Relaxed structures: TiIr2NbO8

In TiIr2NbO8, one O atom in 16 (next to 2 Ir and 1 Ti) was replaced by N or F. All runs used one cell of 24 atoms, in which the atoms and the lattice relaxed.

TiIr2NbO8 (Cmmm), relaxed in r2SCAN (VASP):
{"group": "Cmmm", "cell": {"a": 6.504, "b": 6.523, "c": 6.233}, "sites": [["Ir", "4k", 0, 0, 0.2528], ["Nb", "2b", 0, 0.5, 0], ["O", "4g", 0.1942, 0, 0], ["O", "4h", 0.1978, 0, 0.5], ["O", "8n", 0, 0.3084, 0.2499], ["Ti", "2c", 0, 0.5, 0.5]]}

N substituting for O (next to 2 Ir and 1 Ti) in TiIr2NbO8 (Cmmm), 1 in 16, relaxed in r2SCAN (VASP):
{"group": "Imm2", "cell": {"a": 6.527, "b": 12.448, "c": 6.533}, "sites": [["Ir", "4d", 0, 0.1207, 0.9932], ["Ir", "4d", 0, 0.3764, 0.999], ["N", "2a", 0, 0, 0.8161], ["Nb", "4d", 0, 0.2493, 0.4977], ["O", "2a", 0, 0, 0.198], ["O", "2b", 0, 0.5, 0.1998], ["O", "2b", 0, 0.5, 0.8024], ["O", "4d", 0, 0.2495, 0.803], ["O", "4d", 0, 0.2519, 0.1963], ["O", "8e", 0.1916, 0.1239, 0.5009], ["O", "8e", 0.1917, 0.3744, 0.5028], ["Ti", "2a", 0, 0, 0.4901], ["Ti", "2b", 0, 0.5, 0.5001]]}

N substituting for O (next to 2 Ir and 1 Ti) in TiIr2NbO8 (Cmmm), 1 in 16, relaxed in PBE (VASP):
{"group": "Imm2", "cell": {"a": 6.572, "b": 12.492, "c": 6.582}, "sites": [["Ir", "4d", 0, 0.1209, 0.9937], ["Ir", "4d", 0, 0.3763, 0.999], ["N", "2a", 0, 0, 0.8163], ["Nb", "4d", 0, 0.2494, 0.4977], ["O", "2a", 0, 0, 0.1971], ["O", "2b", 0, 0.5, 0.198], ["O", "2b", 0, 0.5, 0.8032], ["O", "4d", 0, 0.2495, 0.8039], ["O", "4d", 0, 0.2522, 0.1962], ["O", "8e", 0.1924, 0.3743, 0.5024], ["O", "8e", 0.1925, 0.1243, 0.5008], ["Ti", "2a", 0, 0, 0.4915], ["Ti", "2b", 0, 0.5, 0.5001]]}

F substituting for O (next to 2 Ir and 1 Ti) in TiIr2NbO8 (Cmmm), 1 in 16, relaxed in r2SCAN (VASP):
{"group": "Imm2", "cell": {"a": 6.532, "b": 12.458, "c": 6.567}, "sites": [["F", "2a", 0, 0, 0.7949], ["Ir", "4d", 0, 0.1276, 0.0038], ["Ir", "4d", 0, 0.3772, 0.0019], ["Nb", "4d", 0, 0.2502, 0.5052], ["O", "2a", 0, 0, 0.1919], ["O", "2b", 0, 0.5, 0.203], ["O", "2b", 0, 0.5, 0.803], ["O", "4d", 0, 0.2498, 0.1966], ["O", "4d", 0, 0.2511, 0.8061], ["O", "8e", 0.1902, 0.123, 0.5014], ["O", "8e", 0.1909, 0.3742, 0.501], ["Ti", "2a", 0, 0, 0.471], ["Ti", "2b", 0, 0.5, 0.4992]]}

F substituting for O (next to 2 Ir and 1 Ti) in TiIr2NbO8 (Cmmm), 1 in 16, relaxed in PBE (VASP):
{"group": "Imm2", "cell": {"a": 6.582, "b": 12.477, "c": 6.631}, "sites": [["F", "2a", 0, 0, 0.2043], ["Ir", "4d", 0, 0.1278, 0.9956], ["Ir", "4d", 0, 0.3772, 0.9981], ["Nb", "4d", 0, 0.2506, 0.4945], ["O", "2a", 0, 0, 0.809], ["O", "2b", 0, 0.5, 0.1958], ["O", "2b", 0, 0.5, 0.7986], ["O", "4d", 0, 0.2503, 0.8039], ["O", "4d", 0, 0.2511, 0.193], ["O", "8e", 0.1913, 0.1233, 0.4992], ["O", "8e", 0.1923, 0.3739, 0.4986], ["Ti", "2a", 0, 0, 0.5303], ["Ti", "2b", 0, 0.5, 0.5005]]}
